Relaxed structures: FeGa2S4

In FeGa2S4, every Fe atom was replaced by Mn or Pd. Each began in the structure of FeGa2S4, and the atoms and the lattice relaxed within its symmetry.

FeGa2S4 (P-3m1), relaxed in rVV10 (our DFT code):
{"group": "P-3m1", "cell": {"a": 3.624, "c": 11.9}, "sites": [["Fe", "1a", 0, 0, 0], ["Ga", "2d", "1/3", "2/3", 0.2794], ["S", "2d", "1/3", "2/3", 0.0886], ["S", "2d", "1/3", "2/3", 0.631]]}

FeGa2S4 (P-3m1), relaxed in LDA (VASP):
{"group": "P-3m1", "cell": {"a": 3.514, "c": 11.587}, "sites": [["Fe", "1a", 0, 0, 0], ["Ga", "2d", "1/3", "2/3", 0.2779], ["S", "2d", "1/3", "2/3", 0.086], ["S", "2d", "1/3", "2/3", 0.6303]]}

FeGa2S4 (P-3m1), relaxed in r2SCAN+rVV10 (our DFT code):
{"group": "P-3m1", "cell": {"a": 3.565, "c": 11.849}, "sites": [["Fe", "1a", 0, 0, 0], ["Ga", "2d", "1/3", "2/3", 0.2769], ["S", "2d", "1/3", "2/3", 0.0898], ["S", "2d", "1/3", "2/3", 0.6347]]}

PdGa2S4 (C2/m), relaxed in LDA (VASP):
{"group": "C2/m", "cell": {"a": 6.32, "b": 3.632, "c": 11.906, "beta": 90.72}, "sites": [["Ga", "4i", 0.1618, 0.5, 0.2903], ["Pd", "2a", 0, 0, 0], ["S", "4i", 0.167, 0.5, 0.1016], ["S", "4i", 0.1689, 0.5, 0.6244]]}

PdGa2S4 (C2/m), held on the lattice of FeGa2S4, relaxed in rVV10 (our DFT code):
{"group": "C2/m", "cell": {"a": 6.277, "b": 3.624, "c": 11.901, "beta": 90.01}, "sites": [["Ga", "4i", 0.1669, 0.5, 0.7012], ["Pd", "2a", 0, 0, 0], ["S", "4i", 0.1665, 0.5, 0.3871], ["S", "4i", 0.1667, 0.5, 0.8908]]}

PdGa2S4 (C2/m), held on the lattice of FeGa2S4, relaxed in r2SCAN+rVV10 (our DFT code):
{"group": "C2/m", "cell": {"a": 6.177, "b": 3.565, "c": 11.847, "beta": 90.01}, "sites": [["Ga", "4i", 0.1667, 0.5, 0.7036], ["Pd", "2a", 0, 0, 0], ["S", "4i", 0.1666, 0.5, 0.3838], ["S", "4i", 0.1667, 0.5, 0.8909]]}
